Crystal record: SrCoGe2O6 (C2/c)

The starting structure is a calculated one from the Materials Cloud three-dimensional crystals database, as copied in the data set Massive Atomic Diversity.

Method
HSE06: hybrid DFT, gave the structure
r2SCAN: meta-GGA DFT, relaxed for itself
PET-OMat-S: machine-learned potential, relaxed for itself

Computing times, on virtual CPUs of a shared AMD EPYC server
Method | k-points | One run
HSE06 | 3×3×4 | 3.8 min on 4 CPUs
r2SCAN | 3×3×4 | 93 s on 4 CPUs
r2SCAN+rVV10 | 3×3×4 | 52 s on 2 CPUs
HSE12 | 2×2×2 | 2.8 min on 1 CPU
PET-OMat-S | n/a | under 1 s on 1 CPU
PBEsol+DMFT (w2dynamics) | 6×6×6 | not given
One run is the wall time to compute the 20-atom cell from scratch, at fixed geometry with those k-points, plus any analysis of its bands, orbitals and charges, which differs between methods. DMFT's k-points and times are for primitive cells, which can have fewer atoms, and one run covers its bands and all the iterations of its loop.

Bulk SrCoGe2O6 was computed with parallel spins. At its relaxed geometry under PBEsol, one antiparallel start ends within 15 meV per magnetic atom, so the true order is left open.

Structure
data_SrCoGe2O6
_symmetry_space_group_name_H-M 'C2/c'
_symmetry_Int_Tables_number 15
_cell_length_a 10.282
_cell_length_b 9.289
_cell_length_c 5.508
_cell_angle_alpha 90
_cell_angle_beta 105.7
_cell_angle_gamma 90
loop_
_atom_site_label
_atom_site_fract_x
_atom_site_fract_y
_atom_site_fract_z
O1 0.1076 0.5841 0.1316
O2 0.1461 0.0196 0.5202
O3 0.1435 0.2583 0.1899
Co1 0 0.4079 0.25
Ge1 0.2186 0.0957 0.2889
Sr1 0 0.196 0.75

Stability
At 0 K, PBEsol in a DFT program finds no imaginary vibration at the zone centre.

Properties
Property | Method and value
Band gap (eV) | HSE06 gives 3.54, r2SCAN gives 1.55
Formation energy (eV/atom) | HSE06 gives −2.038, r2SCAN gives −2.044
Spin moment per atom (μB) | HSE06 gives 0.30, r2SCAN gives 0.30
Volume per atom (Å³) | HSE06 gives 12.66, r2SCAN gives 12.55, PET-OMat-S gives 13.06
Bulk modulus (GPa) | PET-OMat-S gives 93
Harmonic-mean electron mass (m_e) | r2SCAN gives 0.489

PBEsol in a DFT program disagrees on the band gap, giving 0.17 eV. Dynamical mean-field theory (PBEsol+DMFT in w2dynamics; U = 8.1 eV and J = 0.88 eV on Co d; a static U of 8 eV on O p) describes the paramagnet at 600 K. Such results depend on U and J, and a gap is typically 0.6 eV off. The paramagnet is an insulator, whose states are 92% Co d just below the gap and 4% just above. It has a gap of about 3.0 eV and unscreened d moments of up to 2.9 μB.